Cubic ScTiAl4 from first principles

This crystal was built from ScHfAl4 (F-43m) by replacing Hf by Ti.

How was it computed?
The geometry is from r2SCAN (our DFT code, 500 eV cutoff) under symmetry constraints. Single-point runs followed with RPA@r2SCAN (VASP). Values from the hybrid HSE06 (our DFT code) and PBEsol (our DFT code) follow a separate relaxation.

Computing times, on virtual CPUs of a shared AMD EPYC server
Method | k-points | One run
r2SCAN (our DFT code) | 9×9×9 | 20 s on 1 CPU
PBEsol (our DFT code) | 9×9×9 | 10 s on 1 CPU
MS1 (VASP) | 9×9×9 | not given
LAK (VASP) | 9×9×9 | not given
HSE06 (our DFT code) | 9×9×9 | 37 s on 6 CPUs
RPA@r2SCAN (VASP) | n/a | not given
PBEsol+DMFT (w2dynamics) | 14×14×14 | not given
One run is the wall time to compute the 6-atom cell from scratch, at fixed geometry with those k-points, plus any analysis of its bands, orbitals and charges, which differs between methods. The RPA's time for a cell covers about twenty starts of its program, on the primitive cell and several k-meshes, which count as one run. DMFT's k-points and times are for primitive cells, which can have fewer atoms, and one run covers its bands and all the iterations of its loop.

The RPA's numerical error is about 5 meV per atom in a crystal with a clear gap and 15 in one without, or at times three times that, so it doesn't resolve smaller differences. HSE06 tends to make a metal's bands too wide and its moments too large, so a GGA is often nearer to measurement. The density of states is a broadened average over interpolated bands, and can be 20% or more from the value at the Fermi level itself.

What does the calculation predict?
Property | r2SCAN | HSE06 | PBEsol | RPA@r2SCAN
Formation energy (eV/atom) | −0.457 | −0.435 | −0.402 | −0.415
Volume per atom (Å³) | 16.88 | 16.88 | 16.72 | n/a
Bulk modulus (GPa) | n/a | 107 | 104 | n/a
Density of states at E_F (states/eV per atom) | 0.45 | 0.36 | 0.49 | n/a
Shear modulus (GPa) | n/a | 91 | 87 | n/a
Debye temperature from elasticity (K) | n/a | 670 | 657 | n/a
Highest phonon at Γ (cm⁻¹) | 523 | 520 | 520 | n/a

It has no band gap in r2SCAN, and the states at the Fermi level are mainly Ti d and Sc d. It has none in HSE06 either. Dynamical mean-field theory (PBEsol+DMFT in w2dynamics; U = 3.7 eV and J = 0.57 eV on Ti d) describes the paramagnet at 600 K. Such results depend on U and J. The paramagnet is a Fermi liquid. It has a mass enhancement of 1.2 and no large unscreened d moment.

What is known of its stability?
At 0 K, r2SCAN finds no imaginary vibration at the zone centre.

Where are the atoms?
The crystal is cubic (F-43m). Its primitive cell in POSCAR format:
ScTiAl4
1.0
0 3.6999 3.6999
3.6999 0 3.6999
3.6999 3.6999 0
Al Sc Ti
4 1 1
Direct
0.3752 0.8743 0.3752
0.3752 0.3752 0.8743
0.3752 0.3752 0.3752
0.8743 0.3752 0.3752
0 0 0
0.75 0.75 0.75